Relaxed structures: Si3N4

One point defect at a time was put into Si3N4: N vacancy; Si vacancy; O interstitial. The perfect cell has 28 atoms. Its lattice was held, and the atoms relaxed.

A neutral O interstitial in Si3N4 (I-43d), 28-atom cell, relaxed in PBEsol (Quantum ESPRESSO):
29
Lattice="0 0 -6.457 0 6.457 0 6.457 0 0" pbc="T T T"
N 6.289 3.044 -6.371
N 0.19 0.216 -6.304
Si 3.384 1.578 -5.772
Si 1.083 3.143 -5.19
N 1.847 4.678 -5.13
N 4.684 5.035 -5.038
Si 5.685 0.01 -4.859
N 1.983 1.699 -4.851
N 4.72 1.455 -4.677
Si 3.228 4.868 -4.076
O 0.51 2.817 -3.699
N 0.236 6.296 -3.453
Si 1.626 0.904 -3.32
Si 4.679 2.401 -3.203
N 3.305 3.431 -3.081
N 5.961 3.524 -3.069
N 3.019 6.288 -3.1
Si 6.442 4.98 -2.343
N 4.998 1.37 -1.851
N 1.467 1.775 -1.78
Si 3.998 6.436 -1.681
Si 2.384 3.254 -1.634
N 1.436 4.701 -1.432
N 5.013 5.098 -1.401
Si 6.437 1.612 -0.896
N 3.088 0.175 -0.254
N 3.465 3.048 -0.259
Si 4.868 4.066 -0.021
Si 1.638 5.726 -0.04
